Relaxed structures: Hf2CuSi4

Films of Hf2CuSi4 with (001) faces were cut to different thicknesses. Each has the bulk's composition, and bare surfaces. The in-plane lattice was held at the bulk's, and all atoms relaxed.

Hf2CuSi4 (Cmcm), relaxed in PBEsol:
{"group": "Cmcm", "cell": {"a": 3.65, "b": 32.11, "c": 3.642}, "sites": [["Cu", "4c", 0, 0.25, 0.75], ["Hf", "4c", 0, 0.0464, 0.25], ["Hf", "4c", 0, 0.3237, 0.25], ["Si", "4c", 0, 0.1122, 0.75], ["Si", "4c", 0, 0.2023, 0.25], ["Si", "4c", 0, 0.388, 0.75], ["Si", "4c", 0, 0.4751, 0.25]]}

The (001) surface of Hf2CuSi4 (Cmcm), 3.6 Å film, relaxed in PBEsol:
14
Lattice="16.1582 0 0 -0.4123 3.6267 0 0 0 14.8211" pbc="T T F"
Cu 8.28 2.778 6.086
Si 7.253 0.824 6.312
Si 3.113 2.191 6.324
Si 15.286 1.738 6.424
Hf 1.291 0.147 6.504
Si 12.004 3.201 7.059
Hf 10.188 1.158 7.245
Hf 5.558 2.469 7.576
Si 3.742 0.425 7.762
Hf 14.455 3.48 8.317
Si 0.46 1.889 8.397
Si 12.633 1.436 8.497
Si 8.493 2.802 8.509
Cu 7.466 0.849 8.736

The (001) surface of Hf2CuSi4 (Cmcm), 5.5 Å film, relaxed in PBEsol:
21
Lattice="16.1582 0 0 -0.4123 3.6267 0 0 0 16.6421" pbc="T T F"
Si 15.242 1.733 6.399
Hf 1.321 0.15 6.534
Si 6.676 0.759 6.54
Hf 10.294 1.17 6.487
Si 3.165 2.197 6.624
Cu 7.882 2.733 6.552
Si 12.064 3.208 6.574
Si 3.435 0.391 8.321
Cu 8.198 0.932 8.321
Si 12.336 1.402 8.321
Si 0.47 1.89 8.321
Hf 5.335 2.443 8.321
Si 9.662 2.935 8.321
Hf 14.22 3.453 8.321
Si 3.165 2.197 10.018
Hf 1.321 0.15 10.108
Si 6.676 0.759 10.102
Cu 7.882 2.733 10.09
Si 12.064 3.208 10.069
Hf 10.294 1.17 10.155
Si 15.242 1.733 10.243

The (001) surface of Hf2CuSi4 (Cmcm), 7.3 Å film, relaxed in PBEsol:
28
Lattice="16.1582 0 0 -0.4123 3.6267 0 0 0 18.4632" pbc="T T F"
Si 6.868 0.781 6.376
Si 15.343 1.744 6.412
Hf 1.374 0.156 6.546
Si 3.242 2.205 6.525
Cu 7.97 2.743 6.594
Hf 10.298 1.171 6.661
Si 12.097 3.212 6.698
Hf 5.436 2.455 8.079
Si 3.53 0.401 8.184
Si 0.586 1.903 8.342
Hf 14.297 3.462 8.279
Cu 8.063 0.917 8.397
Si 12.358 1.405 8.37
Si 9.475 2.914 8.462
Si 6.271 0.713 10.001
Si 15.16 1.723 10.121
Si 3.388 2.222 10.093
Cu 7.683 2.71 10.066
Hf 1.448 0.165 10.184
Si 12.215 3.225 10.279
Hf 10.31 1.172 10.384
Si 3.649 0.415 11.766
Hf 5.447 2.456 11.802
Cu 7.775 0.884 11.869
Si 12.504 1.421 11.939
Hf 14.372 3.471 11.917
Si 0.402 1.883 12.051
Si 8.878 2.846 12.087

The (001) surface of Hf2CuSi4 (Cmcm), 9.1 Å film, relaxed in PBEsol:
35
Lattice="16.1582 0 0 -0.4123 3.6267 0 0 0 20.2843" pbc="T T F"
Si 6.714 0.763 6.404
Si 15.343 1.744 6.372
Cu 7.855 2.73 6.503
Hf 1.409 0.16 6.573
Hf 10.258 1.166 6.561
Si 3.257 2.207 6.589
Si 12.083 3.21 6.593
Hf 5.416 2.452 8.242
Si 3.532 0.401 8.279
Si 12.346 1.403 8.28
Si 0.528 1.897 8.333
Si 9.357 2.9 8.313
Hf 14.255 3.457 8.259
Cu 7.98 0.907 8.4
Hf 1.438 0.164 10.142
Si 6.383 0.726 10.142
Hf 10.302 1.171 10.142
Si 15.101 1.717 10.142
Si 3.353 2.218 10.142
Cu 7.764 2.719 10.142
Si 12.157 3.219 10.142
Cu 7.98 0.907 11.884
Si 3.532 0.401 12.006
Si 12.346 1.403 12.005
Si 0.528 1.897 11.952
Hf 5.416 2.452 12.043
Si 9.357 2.9 11.972
Hf 14.255 3.457 12.026
Hf 1.409 0.16 13.711
Hf 10.258 1.166 13.724
Si 3.257 2.207 13.695
Si 12.083 3.21 13.692
Cu 7.855 2.73 13.781
Si 6.714 0.763 13.88
Si 15.343 1.744 13.912
